Crystal record: Pd2Ir2Ni2Ge3 (Amm2)

This crystal was built from Pd2Pt2Ni2Ge3 (Amm2; itself made from Pt2Ge by substitution) by replacing Pt by Ir.

r2SCAN: meta-GGA DFT (VASP), gave the structure
PET-OMat-S: machine-learned potential, relaxed for itself

Computing times, on virtual CPUs of a shared AMD EPYC server
Method | k-points | One run
r2SCAN (VASP) | 9×6×6 | not given
r2SCAN (GPAW) | 9×6×6 | 14 min on 8 CPUs
PET-OMat-S | n/a | under 1 s on 1 CPU
PBEsol+DMFT (w2dynamics) | 10×6×6 | not given
One run is the wall time to compute the 9-atom cell from scratch, at fixed geometry with those k-points, plus any analysis of its bands, orbitals and charges, which differs between methods. DMFT's k-points and times are for primitive cells, which can have fewer atoms, and one run covers its bands and all the iterations of its loop.

The properties listed below are for a state with no moment on Ni. The density of states is a broadened average over interpolated bands, and can be 20% or more from the value at the Fermi level itself.

The crystal is orthorhombic (Amm2). Its primitive cell in fractional coordinates:
a, b, c = 3.719, 6.118, 6.118 Å; α, β, γ = 115.48°, 90°, 90°
Ni 0 0.9988 0.2556
Ni 0 0.2556 0.9988
Ge 0 0.3294 0.6526
Ge 0 0.6526 0.3294
Ge 0.5 0.0021 0.0021
Pd 0.5 0.5977 0.0327
Pd 0.5 0.0327 0.5977
Ir 0.5 0.3773 0.3773
Ir 0 0.7539 0.7539

Formation energy (eV/atom): r2SCAN gives −0.293, PET-OMat-S gives −0.300
Volume per atom (Å³): r2SCAN gives 13.96, PET-OMat-S gives 14.26
Bulk modulus (GPa): PET-OMat-S gives 177
Density of states at E_F (states/eV per atom): r2SCAN gives 0.50

It has no band gap in r2SCAN, and the states at the Fermi level are mainly Ni d and Ir d. Dynamical mean-field theory (PBEsol+DMFT in w2dynamics; U = 8.5 eV and J = 0.93 eV on Ni d; U = 5.1 eV and J = 0.7 eV on Pd d) describes the paramagnet at 600 K. Such results depend on U and J. The paramagnet is a Fermi liquid. It has a mass enhancement of 1.2 and no large unscreened d moment.

At 0 K, PET-OMat-S finds no imaginary vibration in a supercell of 72 atoms.